Relaxed structures: BaAg2Sn2

In BaAg2Sn2, a fraction x of the Ba atoms was replaced by Ca. Every composition used one cell of 10 atoms with 2 of these sites, and the atoms and the lattice relaxed.

BaAg2Sn2 (Fmmm), relaxed in vdW-DF2 (VASP):
{"group": "Fmmm", "cell": {"a": 7.181, "b": 7.191, "c": 11.953}, "sites": [["Ag", "8f", 0.25, 0.25, 0.25], ["Ba", "4a", 0, 0, 0], ["Sn", "8i", 0, 0, 0.375]]}

BaCaAg4Sn4 (Cmmm), relaxed in PBEsol (our DFT code):
{"group": "Cmmm", "cell": {"a": 6.628, "b": 11.443, "c": 6.596}, "sites": [["Ag", "8m", 0.25, 0.25, 0.2464], ["Ba", "2c", 0, 0.5, 0.5], ["Ca", "2a", 0, 0, 0], ["Sn", "4i", 0, 0.3776, 0], ["Sn", "4j", 0, 0.1237, 0.5]]}

BaCaAg4Sn4 (Cmmm), relaxed in vdW-DF2 (VASP):
{"group": "Cmmm", "cell": {"a": 7.012, "b": 12.104, "c": 6.959}, "sites": [["Ag", "8m", 0.25, 0.25, 0.2462], ["Ba", "2c", 0, 0.5, 0.5], ["Ca", "2a", 0, 0, 0], ["Sn", "4i", 0, 0.3789, 0], ["Sn", "4j", 0, 0.1218, 0.5]]}

BaCaAg4Sn4 (Cmmm), relaxed in r2SCAN+SOC (our DFT code):
{"group": "Cmmm", "cell": {"a": 6.692, "b": 11.598, "c": 6.658}, "sites": [["Ag", "8m", 0.25, 0.25, 0.246], ["Ba", "2c", 0, 0.5, 0.5], ["Ca", "2a", 0, 0, 0], ["Sn", "4i", 0, 0.3787, 0], ["Sn", "4j", 0, 0.1226, 0.5]]}

BaCaAg4Sn4 (Cmmm), relaxed in HSE06 (our DFT code):
{"group": "Cmmm", "cell": {"a": 6.717, "b": 11.614, "c": 6.684}, "sites": [["Ag", "8m", 0.25, 0.25, 0.2464], ["Ba", "2c", 0, 0.5, 0.5], ["Ca", "2a", 0, 0, 0], ["Sn", "4i", 0, 0.3791, 0], ["Sn", "4j", 0, 0.1218, 0.5]]}

BaCaAg4Sn4 (Cmmm), relaxed in HSE12s (our DFT code):
{"group": "Cmmm", "cell": {"a": 6.722, "b": 11.655, "c": 6.69}, "sites": [["Ag", "8m", 0.25, 0.25, 0.2465], ["Ba", "2c", 0, 0.5, 0.5], ["Ca", "2a", 0, 0, 0], ["Sn", "4i", 0, 0.3797, 0], ["Sn", "4j", 0, 0.1212, 0.5]]}

CaAg2Sn2 (Fmmm), relaxed in vdW-DF2 (VASP):
{"group": "Fmmm", "cell": {"a": 6.673, "b": 6.684, "c": 12.5}, "sites": [["Ag", "8f", 0.25, 0.25, 0.25], ["Ca", "4a", 0, 0, 0], ["Sn", "8i", 0, 0, 0.3851]]}
